Relaxed structures: Bi5SbTe9

In a sheet of Bi5SbTe9, every Te atom was replaced by S or Se. Each began in the structure of Bi5SbTe9, and the atoms and the in-plane lattice relaxed within its symmetry.

A sheet of Bi5SbTe9, relaxed in PBE (VASP):
15
Lattice="7.6431 0 0 -3.8216 6.6191 0 0 0 20.4932" pbc="T T F"
Te 5.095 0 6.49
Te 1.274 2.206 6.476
Te -2.548 4.413 6.476
Bi 0.011 0 8.21
Bi 3.816 2.216 8.21
Bi -0.005 4.403 8.21
Te 2.553 0 10.284
Te 6.366 2.202 10.284
Te 2.545 4.418 10.284
Sb 5.095 0 12.332
Bi 1.274 2.206 12.312
Bi -2.548 4.413 12.312
Te 7.553 0 14.019
Te 3.867 2.128 14.019
Te 0.045 4.491 14.019

A sheet of Bi5SbTe9, relaxed in optB88-vdW (CP2K):
15
Lattice="7.6972 0 0 -3.8486 6.6659 0 0 0 20.4932" pbc="T T F"
Te 5.131 0 6.424
Te 1.283 2.222 6.412
Te -2.566 4.444 6.412
Bi 0.011 0 8.173
Bi 3.843 2.232 8.173
Bi -0.006 4.434 8.173
Te 2.57 0 10.28
Te 6.412 2.218 10.28
Te 2.564 4.448 10.28
Bi 1.283 2.222 12.339
Bi -2.566 4.444 12.339
Sb 5.131 0 12.386
Te 7.623 0 14.088
Te 3.886 2.157 14.088
Te 0.037 4.509 14.088

A sheet of Bi5SbS9, relaxed in PBE (VASP):
15
Lattice="6.9904 0 0 -3.4952 6.0539 0 0 0 19.6508" pbc="T T F"
S 4.66 0 6.515
S 1.165 2.018 6.527
S -2.33 4.036 6.527
Bi 6.989 0 7.969
Bi 3.496 2.017 7.969
Bi 0.001 4.037 7.969
S 2.266 0 9.856
S -1.133 2.073 9.856
S 2.362 3.981 9.856
Bi 1.165 2.018 11.682
Bi -2.33 4.036 11.682
Sb 4.66 0 11.778
S 6.865 0 13.137
S 3.558 1.91 13.137
S 0.062 4.144 13.137

A sheet of Bi5SbS9, relaxed in optB88-vdW (CP2K):
15
Lattice="7.033 0 0 -3.5165 6.0908 0 0 0 19.6508" pbc="T T F"
S 4.689 0 6.463
S 1.172 2.03 6.478
S -2.344 4.061 6.478
Bi 7.031 0 7.953
Bi 3.518 2.028 7.953
Bi 0.001 4.063 7.953
S 2.289 0 9.855
S -1.145 2.078 9.855
S 2.372 4.013 9.855
Bi 1.172 2.03 11.702
Bi -2.344 4.061 11.702
Sb 4.689 0 11.792
S 6.916 0 13.188
S 3.575 1.929 13.188
S 0.059 4.162 13.188

A sheet of Bi5SbSe9, relaxed in PBE (VASP):
15
Lattice="7.2196 0 0 -3.6098 6.2523 0 0 0 19.988" pbc="T T F"
Se 4.813 0 6.493
Se 1.203 2.084 6.492
Se -2.407 4.168 6.492
Bi 0.005 0 8.065
Bi 3.607 2.088 8.065
Bi -0.002 4.164 8.065
Se 2.385 0 10.027
Se -1.192 2.103 10.027
Se 2.417 4.149 10.027
Bi 1.203 2.084 11.935
Bi -2.407 4.168 11.935
Sb 4.813 0 12.001
Se 7.118 0 13.505
Se 3.66 1.996 13.505
Se 0.051 4.256 13.505

A sheet of Bi5SbSe9, relaxed in optB88-vdW (CP2K):
15
Lattice="7.2603 0 0 -3.6301 6.2876 0 0 0 19.988" pbc="T T F"
Se 4.84 0 6.443
Se 1.21 2.096 6.445
Se -2.42 4.192 6.445
Bi 0.004 0 8.043
Bi 3.628 2.099 8.043
Bi -0.002 4.188 8.043
Se 2.401 0 10.025
Se -1.2 2.112 10.025
Se 2.43 4.175 10.025
Sb 4.84 0 12.025
Bi 1.21 2.096 11.956
Bi -2.42 4.192 11.956
Se 7.168 0 13.555
Se 3.676 2.016 13.555
Se 0.046 4.271 13.555
